Crystal record: Pd5In (Cmmm)

This crystal was built from Pd5Zn (Cmmm) by replacing Zn by In.

The DFT code relaxed the cell in r2SCAN, with the DFT code's soft PAW datasets, plane waves to 500 eV, Gaussian smearing of 0.1 eV. A copy was also relaxed with the hybrid HSE06, PBEsol and the machine-learned potential PET-OMat-S.

Computing times, on virtual CPUs of a shared AMD EPYC server
Method | k-points | One run
r2SCAN | 11×11×10 | 87 s on 1 CPU
PBEsol | 11×11×10 | 81 s on 1 CPU
HSE06 | 9×9×8 | 42 s on 8 CPUs
PET-OMat-S | n/a | under 1 s on 1 CPU
One run is the wall time to compute the 6-atom cell from scratch, at fixed geometry with those k-points, plus any analysis of its bands, orbitals and charges, which differs between methods.

HSE06 tends to make a metal's bands too wide and its moments too large, so a GGA is often nearer to measurement. The density of states is a broadened average over interpolated bands, and can be 20% or more from the value at the Fermi level itself.

Property | r2SCAN | HSE06 | PBEsol | PET-OMat-S
Formation energy (eV/atom) | −0.350 | −0.452 | −0.321 | −0.318
Volume per atom (Å³) | 15.58 | 15.63 | 15.23 | 16.04
Bulk modulus (GPa) | n/a | n/a | 184 | 148
Density of states at E_F (states/eV per atom) | 0.82 | 0.49 | 0.91 | n/a
Shear modulus (GPa) | n/a | n/a | 55 | 41
Debye temperature from elasticity (K) | n/a | n/a | 292 | 257
Highest phonon at Γ (cm⁻¹) | 202 | n/a | 212 | 192

It has no band gap in r2SCAN, and the states at the Fermi level are mainly Pd d. It has none in HSE06 either.

At 0 K, r2SCAN finds no imaginary vibration at the zone centre.

The crystal is orthorhombic (Cmmm). Its primitive cell in POSCAR format:
Pd5In
1.0
1.9744 -5.8827 0
1.9744 5.8827 0
0 0 4.0255
In Pd
1 5
Direct
0.5 0.5 0.5
0 0 0
0.6679 0.3321 0
0.3321 0.6679 0
0.8324 0.1676 0.5
0.1676 0.8324 0.5